Magnetic moments of LuNiSi3 (Cmmm)

The starting structure is that of LuNiGe3 (Cmmm), with Ge replaced by Si.

VASP relaxed the atoms and the lattice in PBE, with PBE PAW potentials (Si, Ni_pv, Lu_3), a 520 eV cutoff, Gaussian smearing of 0.1 eV and 7×7×7 k-points along the computed cell's own vectors. The spins are collinear and spin–orbit coupling is left out, so no moment has an orbital part. An atom's moment is the part within a sphere round it, so the atoms' moments needn't add up to the cell's.

Computing times, on virtual CPUs of a shared server
Method | k-points | Work | Runs | Total CPU time
PBE (VASP) | 7×7×7 | 1 cell of 10 atoms, relaxed | 6 | 2.7 h
A total includes any relaxation, mostly from another method's geometry, and further runs for band edges, spin states, other properties or references, whose cells and meshes can differ.

The PBE formation energy is against the pure elements, each relaxed by the same method, and has no fitted corrections. In a test on known compounds, such values lay typically 0.05 eV per atom from measured enthalpies, and over 0.18 in one case of ten. It doesn't show whether the crystal is stable against other compounds.

Property | Method and value
Net spin moment of the 10-atom cell | PBE gives 0.00 μB
Formation energy | PBE gives −0.656 eV/atom
Volume | PBE gives 15.87 Å³ per atom

In PBE the state given has no atom with a moment of 0.1 μB or more, and no gap or one of under 0.1 eV. Its spins started with sizes of 1.5 μB on Ni. The crystal was first relaxed from a start with parallel spins, and two other patterns of signs were then tried at that geometry. Both ended with much the same moments as the first. An order that wasn't tried may lie lower. The relaxation kept the symmetry of the atoms and their starting spins. Any distortions of under 0.02 Å were then averaged out.

The crystal is orthorhombic, Cmmm (No. 65), with a = 3.888 Å, b = 20.919 Å, c = 3.903 Å. These and the sites are of the conventional cell, and the computed one has 10 atoms.

Element | Site | Position | Spin moment in PBE (μB)
Si | 4i | 0, 0.2821, 0 | 0.00
Si | 4j | 0, 0.4438, 1/2 | 0.00
Si | 4i | 0, 0.0562, 0 | 0.00
Ni | 4i | 0, 0.3886, 0 | 0.00
Lu | 4j | 0, 0.1686, 1/2 | 0.00